Relaxed structures: Ca8Mg5Zn

Hydrostatic pressure was applied to Ca8Mg5Zn. The atoms and the lattice relaxed at each pressure.

Ca8Mg5Zn (Cmmm), at 1 GPa, relaxed in r2SCAN (VASP):
{"group": "Cmmm", "cell": {"a": 5.316, "b": 30.79, "c": 5.316}, "sites": [["Ca", "4i", 0, 0.1554, 0], ["Ca", "4i", 0, 0.4389, 0], ["Ca", "4j", 0, 0.061, 0.5], ["Ca", "4j", 0, 0.3456, 0.5], ["Mg", "2c", 0, 0.5, 0.5], ["Mg", "4i", 0, 0.2752, 0], ["Mg", "4j", 0, 0.225, 0.5], ["Zn", "2a", 0, 0, 0]]}

Ca8Mg5Zn (Cmmm), at 1 GPa, relaxed in PBEsol (VASP):
{"group": "Cmmm", "cell": {"a": 5.281, "b": 30.038, "c": 5.28}, "sites": [["Ca", "4i", 0, 0.1543, 0], ["Ca", "4i", 0, 0.4387, 0], ["Ca", "4j", 0, 0.0613, 0.5], ["Ca", "4j", 0, 0.3465, 0.5], ["Mg", "2c", 0, 0.5, 0.5], ["Mg", "4i", 0, 0.2763, 0], ["Mg", "4j", 0, 0.224, 0.5], ["Zn", "2a", 0, 0, 0]]}

Ca8Mg5Zn (Cmmm), at 2 GPa, relaxed in r2SCAN (VASP):
{"group": "Cmmm", "cell": {"a": 5.251, "b": 30.52, "c": 5.251}, "sites": [["Ca", "4i", 0, 0.1549, 0], ["Ca", "4i", 0, 0.4389, 0], ["Ca", "4j", 0, 0.0611, 0.5], ["Ca", "4j", 0, 0.346, 0.5], ["Mg", "2c", 0, 0.5, 0.5], ["Mg", "4i", 0, 0.2754, 0], ["Mg", "4j", 0, 0.2248, 0.5], ["Zn", "2a", 0, 0, 0]]}

Ca8Mg5Zn (Cmmm), at 2 GPa, relaxed in PBEsol (VASP):
{"group": "Cmmm", "cell": {"a": 5.222, "b": 29.715, "c": 5.221}, "sites": [["Ca", "4i", 0, 0.1539, 0], ["Ca", "4i", 0, 0.4386, 0], ["Ca", "4j", 0, 0.0614, 0.5], ["Ca", "4j", 0, 0.3469, 0.5], ["Mg", "2c", 0, 0.5, 0.5], ["Mg", "4i", 0, 0.2765, 0], ["Mg", "4j", 0, 0.2238, 0.5], ["Zn", "2a", 0, 0, 0]]}

Ca8Mg5Zn (Cmmm), at 4 GPa, relaxed in r2SCAN (VASP) (doubtful):
{"group": "Cmmm", "cell": {"a": 5.132, "b": 30.157, "c": 5.131}, "sites": [["Ca", "4i", 0, 0.154, 0], ["Ca", "4i", 0, 0.4387, 0], ["Ca", "4j", 0, 0.0612, 0.5], ["Ca", "4j", 0, 0.3468, 0.5], ["Mg", "2c", 0, 0.5, 0.5], ["Mg", "4i", 0, 0.2759, 0], ["Mg", "4j", 0, 0.2243, 0.5], ["Zn", "2a", 0, 0, 0]]}

Ca8Mg5Zn (Cmmm), at 4 GPa, relaxed in PBEsol (VASP):
{"group": "Cmmm", "cell": {"a": 5.124, "b": 29.161, "c": 5.123}, "sites": [["Ca", "4i", 0, 0.1533, 0], ["Ca", "4i", 0, 0.4383, 0], ["Ca", "4j", 0, 0.0617, 0.5], ["Ca", "4j", 0, 0.3473, 0.5], ["Mg", "2c", 0, 0.5, 0.5], ["Mg", "4i", 0, 0.2768, 0], ["Mg", "4j", 0, 0.2234, 0.5], ["Zn", "2a", 0, 0, 0]]}
